Crystal record: HgMgC2O6 (R-3)

This crystal was modelled from HgZnC2O6 (R-3; itself made from MgCdC2O6 by substitution) by replacing Zn by Mg.

How was it computed?
VASP relaxed the cell in PBE, with PBE PAW potentials (C, O, Mg, Hg), a 520 eV cutoff, Gaussian smearing of 0.1 eV. A copy was also relaxed with the machine-learned potential MACE-MPA-0.

Computing times, on virtual CPUs of a shared server
Method | k-points | One run
PBE (VASP) | 8×8×8 | 2.4 min on 1 CPU
MACE-MPA-0 | n/a | under 1 s on 1 CPU
One run is the wall time to compute the 10-atom cell from scratch, at fixed geometry with those k-points, plus any analysis of its bands, orbitals and charges, which differs between methods.

Spin-orbit coupling is left out of the properties listed below, though the crystal holds Hg. The formation energy's elemental references include diamond-cubic C.

What does the calculation predict?
Property | PBE | MACE-MPA-0
Band gap (eV) | 1.99 | n/a
Formation energy (eV/atom) | −1.522 | −1.663
Volume per atom (Å³) | 11.13 | 11.05
Bulk modulus (GPa) | n/a | 97
Harmonic-mean electron mass (m_e) | 0.998 | n/a

In PBE the gap is indirect; the valence edge is mainly O p; the conduction edge is mainly Hg s and O p.

What is known of its stability?
At 0 K, MACE-MPA-0 finds no imaginary vibration in a supercell of 80 atoms.

Where are the atoms?
The crystal is trigonal (R-3). Its primitive cell in extended XYZ format, in Å:
10
Lattice="-2.4491 4.242 0 2.4491 4.242 0 -2.4491 -1.414 -5.3588" pbc="T T T"
C 0 2.828 -1.455
C -2.449 4.242 -3.904
O -1.162 6.906 -1.448
O -0.786 1.795 -1.448
O -0.502 4.025 -1.448
O -1.287 0.164 -3.91
O -1.663 5.275 -3.91
O -1.947 3.045 -3.91
Mg -2.449 1.414 -2.679
Hg 0 0 0

Mg has 6 O at 2.10 Å; Hg has 6 O at 2.44 Å; C has 3 O at 1.30 Å.